Computed properties of W2Sn2S5Se3 (Cm)

The starting structure is that of SnS2 (P6_3mc), with 3/8 of the S replaced by Se and 1/2 of the Sn replaced by W in one ordered arrangement.

rev-vdW-DF2: plane-wave DFT (VASP), gave the structure

Computing times, on virtual CPUs of a shared server
Method | k-points | One run
rev-vdW-DF2 (VASP) | 9×5×9 | 3.2 min on 8 CPUs
revTPSS (VASP) | 9×5×9 | 3.6 min on 12 CPUs
One run is the wall time to compute the 12-atom cell from scratch, at fixed geometry with those k-points, plus any analysis of its bands, orbitals and charges, which differs between methods.

A machine-learned potential finds that this structure, once disturbed, distorts and gains at least 35 meV per atom. The density of states is a broadened average over interpolated bands, and can be 20% or more from the value at the Fermi level itself. The formation energy's elemental references include the S8 molecule. A review of the runs doubts the density of states, as the average over energy may be far from the value at the Fermi level itself, and can even change the other way.

The crystal is monoclinic (Cm). Its primitive cell in POSCAR format:
W2Sn2S5Se3
1.0
0 3.4897 0
-1.6155 0 6.5233
12.0336 -1.7449 -0.2379
S Se Sn W
5 3 2 2
Direct
0.7532 0.8149 0.5065
0.1292 0.8158 0.2583
0.8742 0.2482 0.7485
0.4972 0.4823 0.9943
0.2461 0.2368 0.4921
0.6217 0.2641 0.2435
0.3717 0.6777 0.7435
0.0035 0.9406 0.0069
0.198 0.5535 0.396
0.4288 0.091 0.8575
0.9422 0.5918 0.8844
0.6842 0.0332 0.3685

Formation energy (eV/atom): rev-vdW-DF2 gives −0.435
Volume per atom (Å³): rev-vdW-DF2 gives 22.72
Density of states within 0.4 eV of E_F (states/eV per atom): rev-vdW-DF2 gives 0.37

It has no band gap in rev-vdW-DF2, and the states at the Fermi level are mainly W d and S p.